Relaxed structures: TiSn2S6

In a sheet of TiSn2S6, one Sn atom in 6 was replaced by Sb or Hf. All runs used one cell of 27 atoms, in which the atoms and the in-plane lattice relaxed.

A sheet of TiSn2S6, relaxed in PBE (GPAW):
27
Lattice="2.0208 -10.6231 0 8.3152 7.0856 0 0 0 15.9579" pbc="T T F"
S 3.677 -8.473 6.528
S 6.556 -6.091 6.496
S 3.004 -4.932 6.528
S 5.883 -2.55 6.496
S 2.33 -1.391 6.528
S 5.209 0.991 6.496
S 9.414 -3.713 6.579
S 8.74 -0.172 6.579
S 8.067 3.369 6.579
Ti 1.684 -8.853 7.979
Sn 4.423 -6.497 7.974
Ti 1.01 -5.312 7.979
Sn 7.26 -4.123 7.984
Sn 3.75 -2.956 7.974
Ti 0.337 -1.771 7.979
Sn 6.586 -0.582 7.984
Sn 3.076 0.585 7.974
Sn 5.913 2.959 7.984
S 2.269 -6.907 9.378
S 1.596 -3.366 9.378
S 8.006 -2.146 9.43
S 0.922 0.175 9.378
S 7.332 1.395 9.43
S 6.659 4.936 9.43
S 5.127 -4.528 9.462
S 4.453 -0.987 9.462
S 3.78 2.554 9.462

Sb substituting for Sn in a sheet of TiSn2S6, 1 in 6, spin-polarized, relaxed in PBE (GPAW):
27
Lattice="2.0217 -10.6274 0 8.336 7.0918 0 0 0 15.9579" pbc="T T F"
S 3.674 -8.47 6.535
S 6.542 -6.085 6.507
S 9.387 -3.72 6.499
S 5.872 -2.566 6.507
S 2.329 -1.4 6.535
S 5.184 0.986 6.524
S 2.99 -4.937 6.559
S 8.748 -0.135 6.57
S 8.087 3.338 6.57
Ti 9.976 -1.775 7.834
Ti 8.627 5.314 7.834
Sn 4.43 -6.48 7.996
Sn 7.262 -4.125 8.011
Sn 3.763 -2.974 7.996
Sn 6.632 -0.591 7.966
Sb 3.06 0.582 8.037
Sn 5.952 2.985 7.966
Ti 1.061 -5.304 8.16
S 0.911 0.173 9.311
S 2.285 -6.943 9.389
S 1.598 -3.331 9.389
S 8.075 -2.149 9.413
S 7.352 1.399 9.439
S 6.722 4.964 9.413
S 5.149 -4.527 9.504
S 4.503 -0.986 9.483
S 3.827 2.571 9.483

Hf substituting for Sn in a sheet of TiSn2S6, 1 in 6, relaxed in PBE (GPAW) (doubtful: the cells may differ in a second way, such as a distortion that only some of them made, so their differences needn't come from the stated change):
27
Lattice="2.0242 -10.6408 0 8.2739 7.0869 0 0 0 15.9579" pbc="T T F"
S 3.727 -8.482 6.513
S 9.316 -3.741 6.539
S 2.377 -1.383 6.513
S 8.667 -0.201 6.485
S 5.145 0.979 6.544
S 7.988 3.369 6.485
S 6.478 -6.107 6.6
S 3.077 -4.928 6.567
S 5.807 -2.582 6.6
Ti 9.269 1.763 7.721
Ti 1.756 -8.854 7.805
Ti 0.406 -1.76 7.805
Sn 6.53 -0.586 8.038
Hf 3.001 0.571 8.017
Sn 5.859 2.943 8.038
Sn 4.407 -6.507 8.138
Sn 7.239 -4.136 8.093
Sn 3.734 -2.97 8.138
S 2.215 -6.931 9.313
S 1.54 -3.381 9.313
S 0.899 0.171 9.295
S 8.052 -2.114 9.402
S 7.373 1.403 9.383
S 6.713 4.922 9.402
S 4.417 -0.95 9.539
S 3.76 2.506 9.539
S 5.136 -4.536 9.607
